Al8P5Bi3 (Amm2)

Al8P5Bi3 was derived from Al8P5Sb3 (Amm2; itself made from AlP by substitution) by replacing Sb by Bi.

How was it computed?
We optimised the atoms and lattice with plane-wave HSE06 in our DFT code, keeping the symmetry. For comparison we relaxed it with r2SCAN (our DFT code) and the machine-learned potential PET-OMat-S.

Computing times, on virtual CPUs of a shared AMD EPYC server
Method | k-points | One run
HSE06 (our DFT code) | 4×2×2 | 1.9 min on 1 CPU
r2SCAN (our DFT code) | 6×3×3 | 82 s on 1 CPU
mTASK (VASP) | 6×3×3 | not given
DD-r2SCANH (our DFT code) | 3×2×2 | 1.7 min on 1 CPU
PET-OMat-S | n/a | under 1 s on 1 CPU
One run is the wall time to compute the 16-atom cell from scratch, at fixed geometry with those k-points, plus any analysis of its bands, orbitals and charges, which differs between methods. One run of DD-r2SCANH (our DFT code) leaves out the run for its permittivity. Semilocal runs correct the energies, forces and stresses of HSE06 (our DFT code) for a coarse k-mesh, and a single run's time leaves them out.

Spin-orbit coupling is left out of the properties listed below, though the crystal holds Bi. The formation energy's elemental references include orthorhombic P. The HSE06 k-mesh is coarse, which can put its gap about 0.05 eV off.

Where are the atoms?
The crystal is orthorhombic, Amm2 (No. 38), with a = 4.089 Å, b = 8.196 Å, c = 23.117 Å. Its sites are Al 2a (0, 0, 0.0149), 4e (1/2, 0.229, 0.1360), 2a (0, 0, 0.7438), 4e (1/2, 0.257, 0.3594), 2a (0, 0, 0.4982), 2a (0, 0, 0.2514); P 2b (1/2, 0, 0.0723), 4d (0, 0.241, 0.1920), 2b (1/2, 0, 0.7996), 2b (1/2, 0, 0.3072); Bi 4d (0, 0.264, 0.4334), 2b (1/2, 0, 0.5711).

What is known of its stability?
At 0 K, PBEsol in our DFT code finds no imaginary vibration at the zone centre.

What does the calculation predict?
Property | Method and value
Band gap (eV) | HSE06 gives 0.73, r2SCAN gives 0.47
Formation energy (eV/atom) | HSE06 gives −0.377, r2SCAN gives −0.371, PET-OMat-S gives −0.266
Volume per atom (Å³) | HSE06 gives 24.21, r2SCAN gives 24.30, PET-OMat-S gives 24.87
Bulk modulus (GPa) | HSE06 gives 70, r2SCAN gives 69, PET-OMat-S gives 60

In HSE06 the gap is indirect. PBEsol in our DFT code disagrees on the band gap, giving 0.11 eV. mTASK in the program VASP disagrees on the band gap, giving 1.06 eV. mBJ in the program VASP has no result, as it failed a test of convergence.